Pb2Hg2S3Se (R3m)

Pb2Hg2S3Se was derived from Cd2Hg2S3Se (R3m; itself made from CdS by substitution) by replacing Cd by Pb.

How was it computed?
The DFT code relaxed the cell in PBE, with the DFT code's soft PAW datasets, plane waves to 420 eV, Gaussian smearing of 0.1 eV. A copy was also relaxed with the machine-learned potential MACE-MPA-0 and r2SCAN+rVV10.

Computing times, on virtual CPUs of a shared Intel Xeon (Granite Rapids) server
Method | k-points | One run
PBE | 10×10×10 | 2.4 min on 4 CPUs
r2SCAN+rVV10 | 10×10×10 | 78 s on 4 CPUs
MACE-MPA-0 | n/a | under 1 s on 1 CPU
One run is the wall time to compute the 8-atom cell from scratch, at fixed geometry with those k-points, plus any analysis of its bands, orbitals and charges, which differs between methods.

A machine-learned potential finds that this structure, once disturbed, distorts and gains at least 69 meV per atom. Spin-orbit coupling is left out of the properties listed below, though the crystal holds Hg and Pb. The formation energy's elemental references include the S8 molecule. In r2SCAN+rVV10, the conduction edge lies off the points of symmetry and was only roughly located, which at times puts the electron mass 10% or more off. In PBE, the valence edge lies off the points of symmetry and was only roughly located, which at times puts the hole mass 10% or more off.

Where are the atoms?
data_Pb2Hg2S3Se
_symmetry_space_group_name_H-M 'R3m'
_symmetry_Int_Tables_number 160
_cell_length_a 4.293
_cell_length_b 4.293
_cell_length_c 48.488
_cell_angle_alpha 90
_cell_angle_beta 90
_cell_angle_gamma 120
loop_
_atom_site_label
_atom_site_fract_x
_atom_site_fract_y
_atom_site_fract_z
S1 0 0 0.0696
S2 0 0 0.8071
S3 0 0 0.5664
Se1 0 0 0.306
Pb1 0 0 0.0031
Pb2 0 0 0.5001
Hg1 0 0 0.7505
Hg2 0 0 0.2472

What is known of its stability?
At 0 K, MACE-MPA-0 finds a vibration that is very soft or unstable.

What does the calculation predict?
Property | PBE | MACE-MPA-0 | r2SCAN+rVV10
Band gap (eV) | 0.50 | n/a | 0.83
Formation energy (eV/atom) | −0.245 | −0.232 | −0.313
Volume per atom (Å³) | 32.24 | 32.65 | 30.64
Harmonic-mean electron mass (m_e) | 0.193 | n/a | 0.213
Harmonic-mean hole mass (m_e) | 0.68 | n/a | 0.63

In PBE the gap is indirect; the valence edge is mainly S p and Se p.